Relaxed structures: ZrTaCoSi2

In ZrTaCoSi2, every Zr atom was replaced by Ti, V or Hf. Each began in the structure of ZrTaCoSi2, and the atoms and the lattice relaxed within its symmetry.

ZrTaCoSi2 (I-4m2), spin-polarized, relaxed in PBEsol (VASP):
{"group": "I-4m2", "cell": {"a": 3.768, "c": 10.943}, "sites": [["Co", "2d", 0, 0.5, 0.75], ["Si", "4e", 0, 0, 0.3949], ["Ta", "2c", 0, 0.5, 0.25], ["Zr", "2a", 0, 0, 0]]}

TiTaCoSi2 (I-4m2), spin-polarized, relaxed in r2SCAN (VASP) (doubtful):
{"group": "I-4m2", "cell": {"a": 3.723, "c": 10.971}, "sites": [["Co", "2d", 0, 0.5, 0.75], ["Si", "4e", 0, 0, 0.3974], ["Ta", "2c", 0, 0.5, 0.25], ["Ti", "2a", 0, 0, 0]]}

VTaCoSi2 (I-4m2), spin-polarized, unstable to distortion according to a learned potential, relaxed in r2SCAN (VASP) (doubtful):
{"group": "I-4m2", "cell": {"a": 3.732, "c": 10.988}, "sites": [["Co", "2d", 0, 0.5, 0.75], ["Si", "4e", 0, 0, 0.3976], ["Ta", "2c", 0, 0.5, 0.25], ["V", "2a", 0, 0, 0]]}

HfTaCoSi2 (I-4m2), spin-polarized, relaxed in PBEsol (VASP):
{"group": "I-4m2", "cell": {"a": 3.758, "c": 10.868}, "sites": [["Co", "2d", 0, 0.5, 0.75], ["Hf", "2a", 0, 0, 0], ["Si", "4e", 0, 0, 0.3952], ["Ta", "2c", 0, 0.5, 0.25]]}

HfTaCoSi2 (I-4m2), spin-polarized, relaxed in r2SCAN (VASP):
{"group": "I-4m2", "cell": {"a": 3.78, "c": 10.919}, "sites": [["Co", "2d", 0, 0.5, 0.75], ["Hf", "2a", 0, 0, 0], ["Si", "4e", 0, 0, 0.3956], ["Ta", "2c", 0, 0.5, 0.25]]}

VTaCoSi2 (I-4m2), held on the lattice of ZrTaCoSi2, spin-polarized, relaxed in PBEsol (VASP):
{"group": "I-4m2", "cell": {"a": 3.768, "c": 10.943}, "sites": [["Co", "2d", 0, 0.5, 0.75], ["Si", "4e", 0, 0, 0.3965], ["Ta", "2c", 0, 0.5, 0.25], ["V", "2a", 0, 0, 0]]}

VTaCoSi2 (I-4m2), held on the lattice of ZrTaCoSi2, spin-polarized, relaxed in r2SCAN (VASP) (doubtful):
{"group": "I-4m2", "cell": {"a": 3.803, "c": 10.973}, "sites": [["Co", "2d", 0, 0.5, 0.75], ["Si", "4e", 0, 0, 0.3963], ["Ta", "2c", 0, 0.5, 0.25], ["V", "2a", 0, 0, 0]]}
